Relaxed structures: InGa3N4

One point defect at a time was put into InGa3N4: In vacancy; Ga-on-In antisite. The perfect cell has 32 atoms. Its lattice was held, and the atoms relaxed.

InGa3N4 (P-4m2), relaxed in r2SCAN+D3(BJ):
{"group": "P-4m2", "cell": {"a": 3.248, "c": 9.271}, "sites": [["Ga", "1a", 0, 0, 0], ["Ga", "2f", 0.5, 0.5, 0.2354], ["In", "1d", 0, 0, 0.5], ["N", "2g", 0, 0.5, 0.1176], ["N", "2g", 0, 0.5, 0.6481]]}

A neutral In vacancy in InGa3N4 (P-4m2), 32-atom cell, spin-polarized, relaxed in r2SCAN:
{"group": "I-4m2", "cell": {"a": 6.515, "c": 18.602}, "sites": [["Ga", "2c", 0, 0.5, 0.25], ["Ga", "2d", 0, 0.5, 0.75], ["Ga", "4e", 0, 0, 0.2492], ["Ga", "16j", 0.2484, 0.2505, 0.6325], ["In", "2b", 0, 0, 0.5], ["In", "4f", 0, 0.5, 0.5028], ["N", "8i", 0, 0.2482, 0.5747], ["N", "8i", 0, 0.2489, 0.3079], ["N", "8i", 0, 0.2508, 0.8088], ["N", "8i", 0, 0.2677, 0.0783]]}

A neutral In vacancy in InGa3N4 (P-4m2), 32-atom cell, spin-polarized, relaxed in PBEsol:
{"group": "I-4m2", "cell": {"a": 6.512, "c": 18.583}, "sites": [["Ga", "2a", 0, 0, 0], ["Ga", "2b", 0, 0, 0.5], ["Ga", "4f", 0, 0.5, 0.5008], ["Ga", "16j", 0.2493, 0.2495, 0.3821], ["In", "2c", 0, 0.5, 0.25], ["In", "4e", 0, 0, 0.2521], ["N", "8i", 0, 0.2332, 0.828], ["N", "8i", 0, 0.2492, 0.5589], ["N", "8i", 0, 0.2512, 0.0579], ["N", "8i", 0, 0.2514, 0.3244]]}

A neutral In vacancy in InGa3N4 (P-4m2), 32-atom cell, spin-polarized, relaxed in r2SCAN+D3(BJ):
{"group": "I-4m2", "cell": {"a": 6.497, "c": 18.543}, "sites": [["Ga", "2c", 0, 0.5, 0.25], ["Ga", "2d", 0, 0.5, 0.75], ["Ga", "4e", 0, 0, 0.2494], ["Ga", "16j", 0.2486, 0.2509, 0.6324], ["In", "2b", 0, 0, 0.5], ["In", "4f", 0, 0.5, 0.5027], ["N", "8i", 0, 0.2482, 0.5747], ["N", "8i", 0, 0.2493, 0.3081], ["N", "8i", 0, 0.2507, 0.8087], ["N", "8i", 0, 0.2661, 0.0779]]}

A neutral Ga-on-In antisite in InGa3N4 (P-4m2), 32-atom cell, relaxed in r2SCAN:
{"group": "I-4m2", "cell": {"a": 6.515, "c": 18.602}, "sites": [["Ga", "2a", 0, 0, 0], ["Ga", "2b", 0, 0, 0.5], ["Ga", "2d", 0, 0.5, 0.75], ["Ga", "4f", 0, 0.5, 0.0025], ["Ga", "16j", 0.2464, 0.2531, 0.6197], ["In", "2c", 0, 0.5, 0.25], ["In", "4e", 0, 0, 0.2501], ["N", "8i", 0, 0.246, 0.0613], ["N", "8i", 0, 0.2496, 0.324], ["N", "8i", 0, 0.2523, 0.5583], ["N", "8i", 0, 0.2664, 0.8179]]}

A neutral Ga-on-In antisite in InGa3N4 (P-4m2), 32-atom cell, relaxed in PBEsol:
{"group": "I-4m2", "cell": {"a": 6.512, "c": 18.583}, "sites": [["Ga", "2a", 0, 0, 0], ["Ga", "2c", 0, 0.5, 0.25], ["Ga", "2d", 0, 0.5, 0.75], ["Ga", "4e", 0, 0, 0.2525], ["Ga", "16j", 0.2464, 0.2468, 0.8698], ["In", "2b", 0, 0, 0.5], ["In", "4f", 0, 0.5, 0], ["N", "8i", 0, 0.2337, 0.0678], ["N", "8i", 0, 0.2477, 0.8084], ["N", "8i", 0, 0.2505, 0.5738], ["N", "8i", 0, 0.2539, 0.3113]]}

A neutral Ga-on-In antisite in InGa3N4 (P-4m2), 32-atom cell, relaxed in r2SCAN+D3(BJ):
{"group": "I-4m2", "cell": {"a": 6.497, "c": 18.543}, "sites": [["Ga", "2a", 0, 0, 0], ["Ga", "2c", 0, 0.5, 0.25], ["Ga", "2d", 0, 0.5, 0.75], ["Ga", "4e", 0, 0, 0.2526], ["Ga", "16j", 0.2463, 0.2468, 0.8696], ["In", "2b", 0, 0, 0.5], ["In", "4f", 0, 0.5, 0.5], ["N", "8i", 0, 0.2335, 0.0679], ["N", "8i", 0, 0.2476, 0.8083], ["N", "8i", 0, 0.2505, 0.5741], ["N", "8i", 0, 0.254, 0.3113]]}
